Relaxed structures: ZnSiSb2

Films of ZnSiSb2 with (110) faces were cut to different thicknesses. Each has the bulk's composition, and bare surfaces. Indices refer to the conventional cell of the ordered crystal (I-42d). The in-plane lattice was held at the bulk's, and all atoms relaxed.

ZnSiSb2 (I-42d), relaxed in r2SCAN+D4:
{"group": "I-42d", "cell": {"a": 6.04, "c": 11.903}, "sites": [["Sb", "8d", 0.2457, 0.75, 0.625], ["Si", "4b", 0, 0, 0.5], ["Zn", "4a", 0, 0, 0]]}

The (110) surface of ZnSiSb2 (I-42d), 6.4 Å film, relaxed in r2SCAN:
12
Lattice="7.3541 0.0034 0 -2.3575 6.966 0 0 0 17.2914" pbc="T T F"
Sb 3.73 2.586 6.14
Sb -1.124 6.241 6.383
Si 3.561 0.241 6.947
Zn 5.962 3.668 6.984
Sb 2.692 5.914 8.55
Zn 2.889 3.204 8.646
Si -2.237 6.88 8.646
Sb 0.26 2.522 8.742
Zn 3.437 0.145 10.307
Si 5.912 3.52 10.345
Sb -1.275 6.031 10.908
Sb 3.745 2.607 11.152

The (110) surface of ZnSiSb2 (I-42d), 6.4 Å film, relaxed in PBEsol:
12
Lattice="7.3195 -0.0001 0 -2.3497 6.9321 0 0 0 17.2914" pbc="T T F"
Sb 3.701 2.573 6.139
Sb -1.125 6.214 6.39
Si 3.535 0.241 7.005
Zn 5.898 3.664 7.036
Zn 2.933 3.145 8.646
Sb 2.68 5.851 8.582
Si -2.225 6.843 8.646
Sb 0.289 2.516 8.709
Zn 3.393 0.17 10.256
Si 5.877 3.507 10.287
Sb -1.276 6.003 10.901
Sb 3.721 2.601 11.152

The (110) surface of ZnSiSb2 (I-42d), 6.4 Å film, relaxed in r2SCAN+D4:
12
Lattice="7.3251 0.0032 0 -2.3484 6.9384 0 0 0 17.2914" pbc="T T F"
Sb 3.717 2.579 6.136
Sb -1.126 6.223 6.381
Si 3.547 0.24 6.95
Zn 5.945 3.656 6.981
Zn 2.888 3.184 8.646
Sb 2.678 5.885 8.556
Si -2.229 6.853 8.646
Sb 0.262 2.516 8.736
Zn 3.422 0.137 10.311
Si 5.888 3.505 10.342
Sb -1.278 6.01 10.91
Sb 3.727 2.593 11.156

The (110) surface of ZnSiSb2 (I-42d), 8.5 Å film, relaxed in r2SCAN:
16
Lattice="7.3541 0.0034 0 -2.3575 6.966 0 0 0 19.4239" pbc="T T F"
Sb 3.671 2.566 6.07
Sb -1.12 6.231 6.368
Si 3.516 0.281 7.037
Zn 5.866 3.658 6.967
Zn 2.656 3.241 8.482
Sb 2.673 5.947 8.642
Si -2.253 6.9 8.601
Sb 0.121 2.536 8.683
Sb -1.057 6.019 10.741
Sb 3.852 2.464 10.782
Si -1.074 3.417 10.823
Zn 1.477 6.724 10.942
Si 2.338 3.764 12.387
Zn 7.044 0.175 12.457
Sb 0.058 2.748 13.056
Sb 2.493 6.049 13.354

The (110) surface of ZnSiSb2 (I-42d), 8.5 Å film, relaxed in PBEsol:
16
Lattice="7.3195 -0.0001 0 -2.3497 6.9321 0 0 0 19.4239" pbc="T T F"
Sb 3.653 2.554 6.07
Sb -1.117 6.213 6.38
Zn 5.819 3.657 6.996
Si 3.494 0.288 7.09
Zn 2.656 3.196 8.471
Si -2.245 6.866 8.612
Sb 0.124 2.531 8.678
Sb 2.659 5.89 8.671
Sb -1.051 5.997 10.745
Sb 3.834 2.424 10.753
Si -1.07 3.4 10.812
Zn 1.481 6.662 10.953
Si 2.319 3.754 12.334
Zn 6.994 0.191 12.428
Sb 0.058 2.747 13.044
Sb 2.479 6.02 13.354

The (110) surface of ZnSiSb2 (I-42d), 8.5 Å film, relaxed in r2SCAN+D4:
16
Lattice="7.3251 0.0032 0 -2.3484 6.9384 0 0 0 19.4239" pbc="T T F"
Sb 3.659 2.558 6.066
Sb -1.121 6.21 6.368
Si 3.502 0.282 7.044
Zn 5.845 3.645 6.972
Zn 2.65 3.223 8.478
Si -2.245 6.871 8.602
Sb 0.121 2.527 8.687
Sb 2.659 5.918 8.65
Sb -1.053 5.996 10.737
Sb 3.834 2.449 10.774
Si -1.071 3.402 10.822
Zn 1.476 6.692 10.946
Si 2.327 3.751 12.38
Zn 7.019 0.176 12.452
Sb 0.053 2.741 13.056
Sb 2.484 6.027 13.358

The (110) surface of ZnSiSb2 (I-42d), 10.7 Å film, relaxed in r2SCAN:
20
Lattice="7.3541 0.0034 0 -2.3575 6.966 0 0 0 21.5564" pbc="T T F"
Sb 3.637 2.604 6.022
Sb -1.154 6.239 6.448
Si 3.492 0.334 7.021
Zn 5.837 3.643 6.958
Zn 2.647 3.277 8.45
Sb 0.119 2.521 8.649
Sb 2.636 5.967 8.597
Si -2.284 6.894 8.684
Sb 3.821 2.575 10.729
Si -1.067 3.403 10.778
Sb -1.071 6.006 10.828
Zn 1.405 6.906 10.778
Sb 0.148 2.563 12.908
Si 2.59 3.438 12.873
Sb 2.69 6.042 12.959
Zn -2.113 6.891 13.106
Si 3.303 0.07 14.535
Zn 5.919 3.757 14.599
Sb 3.573 2.578 15.108
Sb -1.158 6.17 15.534

The (110) surface of ZnSiSb2 (I-42d), 10.7 Å film, relaxed in PBEsol:
20
Lattice="7.3195 -0.0001 0 -2.3497 6.9321 0 0 0 21.5564" pbc="T T F"
Sb 3.617 2.588 6.016
Sb -1.157 6.215 6.493
Zn 5.785 3.629 6.996
Si 3.468 0.344 7.086
Zn 2.64 3.224 8.425
Sb 0.118 2.504 8.649
Sb 2.612 5.901 8.628
Si -2.285 6.85 8.724
Sb 3.801 2.556 10.699
Si -1.059 3.383 10.778
Zn 1.393 6.872 10.778
Sb -1.065 5.978 10.857
Si 2.584 3.431 12.833
Sb 0.151 2.551 12.908
Sb 2.704 6.03 12.928
Zn -2.071 6.863 13.132
Si 3.273 0.071 14.471
Zn 5.875 3.755 14.56
Sb 3.547 2.566 15.063
Sb -1.155 6.142 15.54

The (110) surface of ZnSiSb2 (I-42d), 10.7 Å film, relaxed in r2SCAN+D4:
20
Lattice="7.3251 0.0032 0 -2.3484 6.9384 0 0 0 21.5564" pbc="T T F"
Sb 3.623 2.599 6.021
Sb -1.154 6.219 6.457
Si 3.479 0.336 7.032
Zn 5.816 3.629 6.965
Zn 2.641 3.26 8.449
Sb 2.622 5.939 8.607
Sb 0.12 2.511 8.655
Si -2.276 6.864 8.694
Sb 3.805 2.564 10.724
Si -1.062 3.388 10.778
Sb -1.066 5.982 10.833
Zn 1.401 6.878 10.778
Sb 0.148 2.551 12.901
Si 2.582 3.426 12.862
Sb 2.682 6.023 12.949
Zn -2.1 6.862 13.107
Si 3.286 0.068 14.525
Zn 5.895 3.739 14.591
Sb 3.553 2.571 15.099
Sb -1.158 6.144 15.535

The (110) surface of ZnSiSb2 (I-42d), 12.8 Å film, relaxed in r2SCAN:
24
Lattice="7.3541 0.0034 0 -2.3575 6.966 0 0 0 23.6889" pbc="T T F"
Sb 3.643 2.627 6.036
Sb -1.172 6.248 6.427
Si 3.464 0.35 7.014
Zn 5.842 3.657 6.996
Zn 2.642 3.294 8.448
Sb 2.602 5.98 8.575
Si -2.325 6.905 8.649
Sb 0.117 2.535 8.707
Sb 3.833 2.572 10.712
Si -1.07 3.424 10.842
Sb -1.101 6.027 10.775
Zn 1.365 6.901 10.757
Si 2.607 3.426 12.847
Sb 2.576 6.029 12.913
Zn -2.313 6.899 12.932
Sb 0.156 2.57 12.976
Sb 3.794 2.536 14.982
Si 1.352 6.907 15.04
Sb -1.075 5.978 15.113
Zn -1.035 3.293 15.241
Si 7.141 0.352 16.675
Zn 2.165 3.655 16.693
Sb 2.505 6.25 17.262
Sb -0.034 2.625 17.653

The (110) surface of ZnSiSb2 (I-42d), 12.8 Å film, relaxed in PBEsol:
24
Lattice="7.3195 -0.0001 0 -2.3497 6.9321 0 0 0 23.6889" pbc="T T F"
Sb 3.632 2.621 6.045
Sb -1.171 6.225 6.47
Si 3.439 0.366 7.084
Zn 5.801 3.647 7.051
Zn 2.64 3.245 8.437
Sb 2.58 5.917 8.605
Sb 0.122 2.521 8.728
Si 4.992 6.864 8.683
Sb 3.819 2.558 10.697
Zn 1.352 6.873 10.747
Sb -1.096 6.008 10.8
Si -1.058 3.412 10.859
Si 2.602 3.412 12.83
Sb 2.564 6.008 12.889
Zn -2.308 6.873 12.942
Sb 0.159 2.558 12.992
Sb 3.782 2.521 14.961
Si 1.332 6.864 15.006
Sb -1.08 5.917 15.084
Zn -1.02 3.245 15.251
Si 7.099 0.366 16.605
Zn 2.141 3.648 16.638
Sb 2.489 6.225 17.219
Sb -0.027 2.621 17.644

The (110) surface of ZnSiSb2 (I-42d), 12.8 Å film, relaxed in r2SCAN+D4:
24
Lattice="7.3251 0.0032 0 -2.3484 6.9384 0 0 0 23.6889" pbc="T T F"
Sb 3.631 2.621 6.04
Sb -1.175 6.227 6.436
Si 3.448 0.352 7.027
Zn 5.823 3.643 7.01
Zn 2.638 3.276 8.452
Sb 2.586 5.951 8.589
Sb 0.12 2.524 8.72
Si -2.32 6.875 8.659
Sb 3.821 2.56 10.712
Si -1.062 3.411 10.849
Sb -1.099 6.004 10.781
Zn 1.357 6.873 10.761
Si 2.6 3.412 12.84
Sb 2.564 6.006 12.908
Zn -2.306 6.872 12.928
Sb 0.158 2.559 12.977
Sb 3.782 2.526 14.969
Si 1.343 6.876 15.03
Sb -1.077 5.95 15.099
Zn -1.025 3.274 15.237
Si 7.111 0.354 16.661
Zn 2.161 3.641 16.678
Sb 2.488 6.229 17.253
Sb -0.031 2.62 17.649
